MoCo3B2 (P6/mmm)

This crystal was built from NbCo3B2 (P6/mmm) by replacing Nb by Mo.

How was it computed?
r2SCAN: meta-GGA DFT (our DFT code), gave the structure
HSE06: hybrid DFT (our DFT code), relaxed for itself
PBEsol: plane-wave DFT (our DFT code), relaxed for itself

Computing times, on virtual CPUs of a shared AMD EPYC server
Method | k-points | One run
r2SCAN (our DFT code) | 9×9×13 | 32 s on 1 CPU
r2SCAN (VASP) | 9×9×13 | not given
PBEsol (our DFT code) | 9×9×13 | 23 s on 1 CPU
TASK (VASP) | 9×9×13 | not given
r2SCAN (our DFT code, second run) | 9×9×13 | 42 s on 1 CPU
HSE06 (our DFT code) | 7×7×11 | 24 s on 4 CPUs
HSE12s (our DFT code) | 7×7×11 | 29 s on 4 CPUs
RPA@PBEsol (VASP) | n/a | not given
One run is the wall time to compute the 6-atom cell from scratch, at fixed geometry with those k-points, plus any analysis of its bands, orbitals and charges, which differs between methods. The RPA's time for a cell covers about twenty starts of its program, on the primitive cell and several k-meshes, which count as one run.

A machine-learned potential finds that this structure, once disturbed, distorts and gains at least 68 meV per atom. The properties listed below are for a state with no moment on Co. HSE06 tends to make a metal's bands too wide and its moments too large, so a GGA is often nearer to measurement. The density of states is a broadened average over interpolated bands, and can be 20% or more from the value at the Fermi level itself. A review of the runs doubts the volume per atom from r2SCAN (our DFT code) and r2SCAN (our DFT code, second run), as a missing or small moment may come from starting with too little spin, or none.

Where are the atoms?
data_MoCo3B2
_symmetry_space_group_name_H-M 'P6/mmm'
_symmetry_Int_Tables_number 191
_cell_length_a 4.724
_cell_length_b 4.724
_cell_length_c 2.934
_cell_angle_alpha 90
_cell_angle_beta 90
_cell_angle_gamma 120
loop_
_atom_site_label
_atom_site_fract_x
_atom_site_fract_y
_atom_site_fract_z
B1 0.3333 0.6667 0
Co1 0 0.5 0.5
Mo1 0 0 0

What does the calculation predict?
Property | Method and value
Formation energy (eV/atom) | r2SCAN gives −0.086, HSE06 gives 0.167, PBEsol gives −0.262
Volume per atom (Å³) | r2SCAN gives 9.45, HSE06 gives 9.28, PBEsol gives 9.38
Bulk modulus (GPa) | PBEsol gives 309
Density of states at E_F (states/eV per atom) | r2SCAN gives 0.68, HSE06 gives 0.37, PBEsol gives 0.75
Shear modulus (GPa) | PBEsol gives 175

It has no band gap in r2SCAN, and the states at the Fermi level are mainly Co d and Mo d. It has none in HSE06 or HSE12s either.

What is known of its stability?
At 0 K, PBEsol finds no imaginary vibration at the zone centre, though the machine-learned potential PET-OMat-S finds a vibration that is very soft or unstable. The RPA's numerical error is about 5 meV per atom in a crystal with a clear gap and 15 in one without, or at times three times that, so it doesn't resolve smaller differences. Its formation energies count from magnetic elements whose own energies can be 0.1 to 0.2 eV per atom off. In RPA@PBEsol (VASP), at the r2SCAN geometry and so with some strain energy, this crystal's formation energy from the elements is −0.098 eV/atom.